Relaxed structures: WMoN2

Biaxial strain was applied to WMoN2 in the (0001) plane. Positive strain is tensile. The atoms and the rest of the lattice relaxed, so that the only stress is the imposed one.

WMoN2 (P3m1), -0.75% biaxial strain in the (0001) plane, relaxed in PBE (VASP):
{"group": "P3m1", "cell": {"a": 5.695, "c": 5.754}, "sites": [["Mo", "1a", 0, 0, 0.486], ["Mo", "3d", 0.0179, 0.509, 0.9922], ["N", "1b", "1/3", "2/3", 0.7203], ["N", "1c", "2/3", "1/3", 0.2233], ["N", "3d", 0.1675, 0.3351, 0.2477], ["N", "3d", 0.3319, 0.1659, 0.7473], ["W", "1a", 0, 0, 0.9867], ["W", "3d", 0.5087, 0.0174, 0.492]]}

WMoN2 (P3m1), +0.75% biaxial strain in the (0001) plane, relaxed in PBE (VASP):
{"group": "P3m1", "cell": {"a": 5.781, "c": 5.701}, "sites": [["Mo", "1a", 0, 0, 0.4862], ["Mo", "3d", 0.0227, 0.5114, 0.9922], ["N", "1b", "1/3", "2/3", 0.7168], ["N", "1c", "2/3", "1/3", 0.2204], ["N", "3d", 0.1675, 0.335, 0.2489], ["N", "3d", 0.3311, 0.1656, 0.748], ["W", "1a", 0, 0, 0.9871], ["W", "3d", 0.5112, 0.0224, 0.492]]}

WMoN2 (P3m1), +1.5% biaxial strain in the (0001) plane, relaxed in PBE (VASP):
{"group": "P3m1", "cell": {"a": 5.824, "c": 5.674}, "sites": [["Mo", "1a", 0, 0, 0.4864], ["Mo", "3d", 0.025, 0.5125, 0.9921], ["N", "1b", "1/3", "2/3", 0.7153], ["N", "1c", "2/3", "1/3", 0.2193], ["N", "3d", 0.1674, 0.3348, 0.2494], ["N", "3d", 0.3307, 0.1654, 0.7483], ["W", "1a", 0, 0, 0.9874], ["W", "3d", 0.5124, 0.0248, 0.4921]]}

WMoN2 (P3m1), +1.5% biaxial strain in the (0001) plane, other dimensions held, relaxed in PBE (VASP):
{"group": "P3m1", "cell": {"a": 5.824, "c": 5.728}, "sites": [["Mo", "1b", "1/3", "2/3", 0.4852], ["Mo", "3d", 0.3578, 0.1789, 0.9926], ["N", "1a", 0, 0, 0.2203], ["N", "1c", "2/3", "1/3", 0.7161], ["N", "3d", 0.1679, 0.3358, 0.748], ["N", "3d", 0.5008, 0.0016, 0.2492], ["W", "1b", "1/3", "2/3", 0.986], ["W", "3d", 0.3091, 0.1546, 0.4924]]}
